Orthorhombic TiMoCSi from first principles

This crystal was derived from TiVCSi (Pmm2; itself made from TiSi by substitution) by replacing V by Mo.

The geometry is from r2SCAN (our DFT code, 500 eV cutoff) under symmetry constraints. Values from the hybrid HSE06 (our DFT code), PBEsol (our DFT code) and the machine-learned potential PET-MAD-S 1.6 follow a separate relaxation.

Computing times, on virtual CPUs of a shared Intel Xeon server
Method | k-points | One run
r2SCAN (our DFT code) | 14×7×6 | 2.1 min on 1 CPU
PBEsol (our DFT code) | 14×7×6 | 1.8 min on 1 CPU
r2SCAN+SOC (our DFT code) | 14×7×6 | 4.3 min on 2 CPUs
HSE06 (our DFT code) | 11×6×5 | 2.3 min on 4 CPUs
PET-MAD-S 1.6 | n/a | under 1 s on 1 CPU
One run is the wall time to compute the 8-atom cell from scratch, at fixed geometry with those k-points, plus any analysis of its bands, orbitals and charges, which differs between methods.

The formation energy's elemental references include diamond-cubic C. HSE06 tends to make a metal's bands too wide and its moments too large, so a GGA is often nearer to measurement. The density of states is a broadened average over interpolated bands, and can be 20% or more from the value at the Fermi level itself.

data_TiMoCSi
_symmetry_space_group_name_H-M 'Pmm2'
_symmetry_Int_Tables_number 25
_cell_length_a 2.923
_cell_length_b 5.631
_cell_length_c 6.481
_cell_angle_alpha 90
_cell_angle_beta 90
_cell_angle_gamma 90
loop_
_atom_site_label
_atom_site_fract_x
_atom_site_fract_y
_atom_site_fract_z
C1 0 0.245 0.6342
Si1 0.5 0.2305 0.1632
Ti1 0 0.5 0.891
Ti2 0.5 0.5 0.5198
Mo1 0.5 0 0.5163
Mo2 0 0 0.8841

At 0 K, PBEsol finds an imaginary vibration in a supercell of 160 atoms, which may only come from too few k-points.

Property | r2SCAN | HSE06 | PBEsol | PET-MAD-S 1.6
Formation energy (eV/atom) | −0.225 | −0.218 | −0.248 | −0.264
Volume per atom (Å³) | 13.34 | 13.14 | 13.02 | 13.23
Bulk modulus (GPa) | n/a | n/a | 189 | 183
Density of states at E_F (states/eV per atom) | 0.48 | 0.35 | 0.58 | n/a
Shear modulus (GPa) | n/a | n/a | 80 | 81
Debye temperature from elasticity (K) | n/a | n/a | 523 | 527

It has no band gap in r2SCAN, and the states at the Fermi level are mainly Ti d and Mo d. It has none in HSE06 either. VdW-DF2 in the program VASP disagrees on the volume per atom, giving 14.28 Å³.